Relaxed structures: Ni3Au3Sn2

Biaxial strain was applied to Ni3Au3Sn2 in the (001) plane. Positive strain is tensile. Indices refer to the conventional cell of the ordered crystal (Pm). The atoms and the rest of the lattice relaxed, so that the only stress is the imposed one.

Ni3Au3Sn2 (Pm), relaxed in r2SCAN (VASP):
{"group": "Pm", "cell": {"a": 5.526, "b": 4.22, "c": 5.595, "beta": 105.15}, "sites": [["Au", "1a", 0.1436, 0, 0.9154], ["Au", "1b", 0.855, 0.5, 0.6002], ["Au", "1b", 0.8643, 0.5, 0.1026], ["Ni", "1a", 0.166, 0, 0.4112], ["Ni", "1a", 0.6322, 0, 0.7987], ["Ni", "1b", 0.3525, 0.5, 0.2018], ["Sn", "1a", 0.622, 0, 0.2924], ["Sn", "1b", 0.3643, 0.5, 0.6776]]}

Ni3Au3Sn2 (Pm), -0.8% biaxial strain in the (001) plane, relaxed in r2SCAN (VASP):
{"group": "Pm", "cell": {"a": 5.483, "b": 4.184, "c": 5.629, "beta": 103.41}, "sites": [["Au", "1a", 0.1477, 0, 0.9187], ["Au", "1b", 0.8573, 0.5, 0.0972], ["Au", "1b", 0.8634, 0.5, 0.5978], ["Ni", "1a", 0.159, 0, 0.4129], ["Ni", "1a", 0.637, 0, 0.7988], ["Ni", "1b", 0.3467, 0.5, 0.2026], ["Sn", "1a", 0.6193, 0, 0.2955], ["Sn", "1b", 0.3695, 0.5, 0.6766]]}

Ni3Au3Sn2 (Pm), -0.8% biaxial strain in the (001) plane, relaxed in PBEsol (VASP):
{"group": "Pm", "cell": {"a": 5.448, "b": 4.196, "c": 5.55, "beta": 104.25}, "sites": [["Au", "1a", 0.1439, 0, 0.9159], ["Au", "1b", 0.8561, 0.5, 0.5977], ["Au", "1b", 0.8636, 0.5, 0.1], ["Ni", "1a", 0.1602, 0, 0.4124], ["Ni", "1a", 0.6346, 0, 0.799], ["Ni", "1b", 0.3532, 0.5, 0.2013], ["Sn", "1a", 0.6224, 0, 0.2927], ["Sn", "1b", 0.3659, 0.5, 0.681]]}

Ni3Au3Sn2 (Pm), +0.8% biaxial strain in the (001) plane, relaxed in r2SCAN (VASP):
{"group": "Pm", "cell": {"a": 5.561, "b": 4.251, "c": 5.57, "beta": 106.58}, "sites": [["Au", "1a", 0.9103, 0, 0.1395], ["Au", "1b", 0.1116, 0.5, 0.8733], ["Au", "1b", 0.6048, 0.5, 0.8447], ["Ni", "1a", 0.4076, 0, 0.1743], ["Ni", "1a", 0.8, 0, 0.6269], ["Ni", "1b", 0.1984, 0.5, 0.3588], ["Sn", "1a", 0.2903, 0, 0.6251], ["Sn", "1b", 0.6769, 0.5, 0.3574]]}

Ni3Au3Sn2 (Pm), +0.8% biaxial strain in the (001) plane, relaxed in PBEsol (VASP):
{"group": "Pm", "cell": {"a": 5.491, "b": 4.264, "c": 5.537, "beta": 107.55}, "sites": [["Au", "1a", 0.9057, 0, 0.1368], ["Au", "1b", 0.1182, 0.5, 0.8794], ["Au", "1b", 0.6083, 0.5, 0.8373], ["Ni", "1a", 0.4046, 0, 0.1746], ["Ni", "1a", 0.8002, 0, 0.6249], ["Ni", "1b", 0.1951, 0.5, 0.3645], ["Sn", "1a", 0.2899, 0, 0.6296], ["Sn", "1b", 0.678, 0.5, 0.3528]]}

Ni3Au3Sn2 (Pm), +1.6% biaxial strain in the (001) plane, relaxed in r2SCAN (VASP) (doubtful: two programs disagree under PBEsol):
{"group": "Pm", "cell": {"a": 5.465, "b": 4.285, "c": 5.612, "beta": 105.72}, "sites": [["Au", "1a", 0.8939, 0, 0.1236], ["Au", "1b", 0.1597, 0.5, 0.9151], ["Au", "1b", 0.6409, 0.5, 0.8102], ["Ni", "1a", 0.3882, 0, 0.204], ["Ni", "1a", 0.8118, 0, 0.5911], ["Ni", "1b", 0.1508, 0.5, 0.3908], ["Sn", "1a", 0.3046, 0, 0.6435], ["Sn", "1b", 0.65, 0.5, 0.3217]]}

Ni3Au3Sn2 (Pm), +1.6% biaxial strain in the (001) plane, relaxed in PBEsol (VASP) (doubtful: two programs disagree under PBEsol):
{"group": "Pm", "cell": {"a": 5.46, "b": 4.297, "c": 5.582, "beta": 108.93}, "sites": [["Au", "1a", 0.8983, 0, 0.1336], ["Au", "1b", 0.1322, 0.5, 0.8893], ["Au", "1b", 0.6169, 0.5, 0.8259], ["Ni", "1a", 0.3984, 0, 0.1832], ["Ni", "1a", 0.8024, 0, 0.6197], ["Ni", "1b", 0.1873, 0.5, 0.3703], ["Sn", "1a", 0.2911, 0, 0.6343], ["Sn", "1b", 0.6736, 0.5, 0.3438]]}

Ni3Au3Sn2 (Pm), +1.6% biaxial strain in the (001) plane, other dimensions held, relaxed in r2SCAN (VASP):
{"group": "Pm", "cell": {"a": 5.605, "b": 4.285, "c": 5.615, "beta": 105.38}, "sites": [["Au", "1a", 0.9128, 0, 0.1374], ["Au", "1b", 0.1107, 0.5, 0.8723], ["Au", "1b", 0.6047, 0.5, 0.8463], ["Ni", "1a", 0.4107, 0, 0.1821], ["Ni", "1a", 0.7986, 0, 0.625], ["Ni", "1b", 0.1959, 0.5, 0.3564], ["Sn", "1a", 0.2902, 0, 0.6231], ["Sn", "1b", 0.6764, 0.5, 0.3573]]}

Ni3Au3Sn2 (Pm), +1.6% biaxial strain in the (001) plane, other dimensions held, relaxed in PBEsol (VASP):
{"group": "Pm", "cell": {"a": 5.531, "b": 4.297, "c": 5.58, "beta": 106.45}, "sites": [["Au", "1a", 0.9072, 0, 0.1346], ["Au", "1b", 0.1181, 0.5, 0.8811], ["Au", "1b", 0.6079, 0.5, 0.8367], ["Ni", "1a", 0.4067, 0, 0.1804], ["Ni", "1a", 0.7992, 0, 0.6226], ["Ni", "1b", 0.194, 0.5, 0.3646], ["Sn", "1a", 0.2891, 0, 0.6284], ["Sn", "1b", 0.6777, 0.5, 0.3515]]}
